Relaxed structures: CuInS2

Films of CuInS2 were cut with (010), (100) or (110) faces. Each has the bulk's composition, and bare surfaces. Indices refer to the conventional cell of the ordered crystal (Pnma). The in-plane lattice was held at the bulk's, and all atoms relaxed.

The (010) surface of CuInS2 (Pnma), 9.5 Å film, relaxed in HSE06:
40
Lattice="6.3218 0 0 0 12.9024 0 0 0 20.6386" pbc="T T F"
S 1.553 2.652 6.177
S 1.607 9.103 6.177
Cu 6.24 1.218 6.304
Cu 3.243 7.669 6.304
S 4.268 0.27 6.408
S 5.215 6.721 6.408
In 0.182 4.54 6.898
In 2.978 10.991 6.898
Cu 3.72 5.763 7.96
Cu 5.763 12.214 7.96
In 2.997 1.683 8.256
In 0.164 8.134 8.256
S 4.7 3.722 8.424
S 4.783 10.173 8.424
S 1.572 5.926 8.489
S 1.589 12.377 8.489
S 4.344 0.484 10.319
Cu 0.211 0.734 10.319
S 1.55 2.564 10.319
In 6.295 4.615 10.319
S 5.139 6.935 10.319
Cu 2.95 7.185 10.319
S 1.611 9.015 10.319
In 3.188 11.066 10.319
S 1.572 5.926 12.149
S 1.589 12.377 12.149
S 4.7 3.722 12.215
S 4.783 10.173 12.215
In 2.997 1.683 12.383
In 0.164 8.134 12.383
Cu 3.72 5.763 12.679
Cu 5.763 12.214 12.679
In 0.182 4.54 13.74
In 2.978 10.991 13.74
S 4.268 0.27 14.231
S 5.215 6.721 14.231
Cu 6.24 1.218 14.335
Cu 3.243 7.669 14.335
S 1.553 2.652 14.462
S 1.607 9.103 14.462

The (010) surface of CuInS2 (Pnma), 9.5 Å film, relaxed in PBEsol:
40
Lattice="6.2681 0 0 0 12.8079 0 0 0 20.6386" pbc="T T F"
S 1.556 2.581 6.197
S 1.578 8.985 6.197
S 4.302 0.273 6.464
Cu 0.014 1.131 6.537
S 5.1 6.677 6.464
Cu 3.12 7.535 6.537
In 0.188 4.497 6.906
In 2.946 10.901 6.906
Cu 3.75 5.806 8.184
Cu 5.652 12.21 8.184
In 3.014 1.708 8.253
In 0.12 8.112 8.253
S 4.64 3.743 8.457
S 1.583 5.927 8.505
S 4.762 10.147 8.457
S 1.551 12.331 8.505
S 4.392 0.445 10.319
Cu 0.295 0.646 10.319
S 1.542 2.499 10.319
In 0.038 4.581 10.319
S 5.011 6.849 10.319
Cu 2.839 7.05 10.319
S 1.592 8.903 10.319
In 3.097 10.985 10.319
S 1.583 5.927 12.133
S 1.551 12.331 12.133
S 4.64 3.743 12.182
S 4.762 10.147 12.182
In 3.014 1.708 12.385
In 0.12 8.112 12.385
Cu 3.75 5.806 12.454
Cu 5.652 12.21 12.454
In 0.188 4.497 13.732
In 2.946 10.901 13.732
Cu 0.014 1.131 14.102
Cu 3.12 7.535 14.102
S 4.302 0.273 14.174
S 5.1 6.677 14.174
S 1.556 2.581 14.441
S 1.578 8.985 14.441

The (010) surface of CuInS2 (Pnma), 9.5 Å film, relaxed in r2SCAN:
40
Lattice="6.3227 0 0 0 12.8849 0 0 0 20.6386" pbc="T T F"
S 1.557 2.618 6.185
S 1.604 9.06 6.185
S 4.32 0.275 6.429
Cu 6.288 1.185 6.414
S 5.164 6.717 6.429
Cu 3.197 7.628 6.414
In 0.185 4.533 6.883
In 2.976 10.976 6.883
Cu 3.708 5.793 8.011
Cu 5.776 12.236 8.011
In 3.021 1.699 8.265
In 0.141 8.141 8.265
S 4.672 3.756 8.418
S 4.812 10.198 8.418
S 1.577 5.929 8.504
S 1.584 12.371 8.504
S 4.395 0.485 10.319
Cu 0.251 0.663 10.319
S 1.52 2.531 10.319
In 6.294 4.607 10.319
S 5.089 6.928 10.319
Cu 2.911 7.105 10.319
S 1.641 8.974 10.319
In 3.19 11.049 10.319
S 1.577 5.929 12.134
S 1.584 12.371 12.134
S 4.672 3.756 12.221
S 4.812 10.198 12.221
In 3.021 1.699 12.373
In 0.141 8.141 12.373
Cu 3.708 5.793 12.627
Cu 5.776 12.236 12.627
In 0.185 4.533 13.756
In 2.976 10.976 13.756
S 4.32 0.275 14.21
Cu 6.288 1.185 14.224
S 5.164 6.717 14.21
Cu 3.197 7.628 14.224
S 1.557 2.618 14.454
S 1.604 9.06 14.454

The (110) surface of CuInS2 (Pnma), 9.2 Å film, relaxed in HSE06:
40
Lattice="13.4611 0 0 0 6.3218 0 0 0 21.9084" pbc="T T F"
S 6.692 1.215 5.774
Cu 8.081 2.805 6.12
S 9.457 4.415 6.517
Cu 5.38 2.547 7.074
S 3.346 1.456 7.236
S 12.587 1.622 7.304
In 7.612 5.92 7.317
In 1.313 2.39 8.223
In 10.754 3.073 8.19
S 5.705 4.51 8.169
S 1.456 4.948 8.523
Cu 12.742 6.058 8.503
In 3.882 6.066 8.945
S 9.014 1.228 8.969
S 11.771 4.523 9.909
Cu 10.474 6.248 9.934
Cu 5.61 3.744 10.425
S 5.369 1.368 10.594
S 1.363 1.85 10.664
In 1.222 4.301 10.924
In 7.842 2.021 10.984
S 7.702 4.472 11.244
S 3.696 4.954 11.315
Cu 3.455 2.578 11.484
Cu 12.051 0.074 11.974
S 10.754 1.798 11.999
S 0.05 5.094 12.94
In 5.182 0.256 12.963
Cu 9.783 0.264 13.406
S 7.608 1.373 13.386
S 3.359 1.812 13.74
In 11.771 3.249 13.719
In 7.751 3.932 13.686
In 1.452 0.402 14.591
S 9.938 4.7 14.604
S 5.718 4.866 14.673
Cu 3.685 3.775 14.834
S 13.068 1.906 15.391
Cu 0.983 3.517 15.789
S 2.372 5.107 16.134

The (110) surface of CuInS2 (Pnma), 9.2 Å film, relaxed in PBEsol:
40
Lattice="13.3653 0 0 0 6.2681 0 0 0 21.9084" pbc="T T F"
S 6.585 1.194 5.842
Cu 7.91 2.773 6.307
S 9.328 4.34 6.54
Cu 5.345 2.514 7.139
S 3.351 1.48 7.181
S 12.497 1.58 7.387
In 7.516 5.844 7.415
In 1.331 2.387 8.233
In 10.676 3.091 8.245
S 5.607 4.407 8.235
S 1.407 4.96 8.549
Cu 12.717 6.037 8.612
S 8.976 1.202 8.955
In 3.829 6.068 8.968
Cu 10.574 0.125 9.921
S 11.703 4.549 10.003
Cu 5.539 3.672 10.423
S 5.315 1.376 10.568
S 1.452 1.786 10.669
In 1.199 4.249 10.949
In 7.801 2.019 10.959
S 7.548 4.482 11.239
S 3.685 4.893 11.341
Cu 3.461 2.596 11.485
S 10.662 1.719 11.905
Cu 11.791 6.144 11.987
In 5.171 0.2 12.94
S 0.023 5.067 12.953
Cu 9.648 0.231 13.297
S 7.593 1.308 13.36
S 3.393 1.861 13.673
In 11.689 3.177 13.664
In 7.668 3.881 13.675
In 1.483 0.424 14.493
S 9.868 4.688 14.522
S 5.649 4.788 14.728
Cu 3.655 3.754 14.769
S 13.037 1.928 15.368
Cu 1.089 3.495 15.601
S 2.415 5.074 16.067

The (110) surface of CuInS2 (Pnma), 9.2 Å film, relaxed in r2SCAN:
40
Lattice="13.4438 0 0 0 6.3227 0 0 0 21.9084" pbc="T T F"
S 6.643 1.221 5.813
Cu 7.987 2.807 6.237
S 9.392 4.388 6.528
Cu 5.38 2.549 7.111
S 3.356 1.504 7.203
S 12.564 1.602 7.369
In 7.57 5.91 7.368
In 1.322 2.411 8.23
In 10.724 3.097 8.221
S 5.647 4.478 8.192
S 1.422 4.992 8.536
Cu 12.747 6.08 8.582
S 9.02 1.208 8.958
In 3.854 6.11 8.952
Cu 10.571 0.051 9.933
S 11.747 4.564 9.962
Cu 5.578 3.707 10.404
S 5.346 1.388 10.569
S 1.423 1.843 10.679
In 1.221 4.308 10.949
In 7.832 2.015 10.96
S 7.63 4.48 11.229
S 3.707 4.934 11.34
Cu 3.474 2.616 11.505
S 10.749 1.759 11.946
Cu 11.925 6.272 11.976
In 5.199 0.213 12.956
S 0.032 5.115 12.951
Cu 9.749 0.243 13.326
S 7.631 1.331 13.373
S 3.406 1.844 13.716
In 11.772 3.226 13.688
In 7.73 3.911 13.678
In 1.483 0.413 14.541
S 9.932 4.721 14.54
S 5.696 4.819 14.705
Cu 3.673 3.773 14.798
S 13.104 1.935 15.38
Cu 1.065 3.516 15.672
S 2.41 5.102 16.095
